Relaxed structures: Cu

One point defect at a time was put into pure Cu: Cu vacancy; C interstitial; H interstitial. The perfect cell has 27 atoms. Its lattice was held, and the atoms relaxed.

A neutral Cu vacancy in Cu (Fm-3m), 27-atom cell, relaxed in r2SCAN (VASP):
{"group": "Fm-3m", "cell": {"a": 10.744}, "sites": [["Cu", "24e", 0, 0, 0.3327], ["Cu", "32f", 0.1667, 0.1667, 0.3333], ["Cu", "48h", 0, 0.1651, 0.1651]]}

A neutral C interstitial in Cu (Fm-3m), 27-atom cell, relaxed in r2SCAN (VASP):
{"group": "Fm-3m", "cell": {"a": 10.744}, "sites": [["C", "4b", 0, 0, 0.5], ["Cu", "4a", 0, 0, 0], ["Cu", "24e", 0, 0, 0.3234], ["Cu", "32f", 0.1678, 0.1678, 0.3322], ["Cu", "48h", 0, 0.1664, 0.1664]]}

A neutral H interstitial in Cu (Fm-3m), 27-atom cell, relaxed in r2SCAN (VASP):
{"group": "Fm-3m", "cell": {"a": 10.744}, "sites": [["Cu", "4a", 0, 0, 0], ["Cu", "24e", 0, 0, 0.3296], ["Cu", "32f", 0.1672, 0.1672, 0.3328], ["Cu", "48h", 0, 0.1668, 0.1668], ["H", "4b", 0, 0, 0.5]]}
